Relaxed structures: In2TeSe

Sheets with different numbers of (0001) layers were taken from layered In2TeSe, stacked as in the bulk. Indices refer to the conventional cell of the ordered crystal (R3m). Each sheet stands free in vacuum, and its atoms and in-plane lattice relaxed.

A sheet of In2TeSe (R3m), 3 layers, relaxed in PBE+D3(BJ) (VASP):
12
Lattice="4.1802 0 0 -2.0901 3.6202 0 0 0 35.3983" pbc="T T F"
Se 0 0 6.481
In 0 2.413 7.691
In 0 2.413 10.484
Te 0 0 11.961
Se 0 2.413 14.964
In 2.09 1.207 16.172
In 2.09 1.207 18.963
Te 0 2.413 20.439
Se 2.09 1.207 23.44
In 0 0 24.65
In 0 0 27.442
Te 2.09 1.207 28.921
